Relaxed structures: BaZrO3

One point defect at a time was put into strained BaZrO3: O vacancy (site 1 of 2); O vacancy (site 2 of 2); Ba vacancy. The perfect cell has 30 atoms. Its lattice was held, and the atoms relaxed.

BaZrO3 (Cmmm), under +1.2% of biaxial strain in the (110) plane, relaxed in PBE (Quantum ESPRESSO):
{"group": "Cmmm", "cell": {"a": 5.936, "b": 6.056, "c": 4.282}, "sites": [["Ba", "2c", 0, 0.5, 0.5], ["O", "2d", 0, 0, 0.5], ["O", "4e", 0.25, 0.25, 0], ["Zr", "2a", 0, 0, 0]]}

A neutral O vacancy (site 1 of 2) in BaZrO3 (Cmmm), under +1.2% of biaxial strain in the (110) plane, 30-atom cell, relaxed in PBE (Quantum ESPRESSO):
{"group": "C2/m", "cell": {"a": 12.111, "b": 8.564, "c": 9.405, "beta": 108.78}, "sites": [["Ba", "4e", 0.25, 0.25, 0], ["Ba", "8j", 0.0817, 0.2522, 0.3341], ["O", "2c", 0, 0, 0.5], ["O", "4g", 0, 0.2502, 0], ["O", "4i", 0.0789, 0.5, 0.8277], ["O", "4i", 0.0816, 0, 0.8316], ["O", "4i", 0.1686, 0, 0.1619], ["O", "4i", 0.1688, 0.5, 0.1631], ["O", "4i", 0.2474, 0.5, 0.4983], ["O", "8j", 0.1647, 0.2513, 0.6653], ["Zr", "2a", 0, 0, 0], ["Zr", "2b", 0, 0.5, 0], ["Zr", "4i", 0.1662, 0, 0.6667], ["Zr", "4i", 0.1697, 0.5, 0.669]]}

A neutral O vacancy (site 2 of 2) in BaZrO3 (Cmmm), under +1.2% of biaxial strain in the (110) plane, 30-atom cell, relaxed in PBE (Quantum ESPRESSO):
{"group": "C2/m", "cell": {"a": 12.111, "b": 8.564, "c": 9.405, "beta": 108.78}, "sites": [["Ba", "4i", 0.0833, 0, 0.3325], ["Ba", "4i", 0.0839, 0.5, 0.3366], ["Ba", "4i", 0.2467, 0, 0.0004], ["O", "2b", 0, 0.5, 0], ["O", "4f", 0.25, 0.25, 0.5], ["O", "4h", 0, 0.2476, 0.5], ["O", "4i", 0.163, 0.5, 0.665], ["O", "4i", 0.1712, 0, 0.671], ["O", "8j", 0.0828, 0.2463, 0.8341], ["O", "8j", 0.1657, 0.2437, 0.1659], ["Zr", "4g", 0, 0.2538, 0], ["Zr", "8j", 0.1668, 0.2494, 0.6672]]}
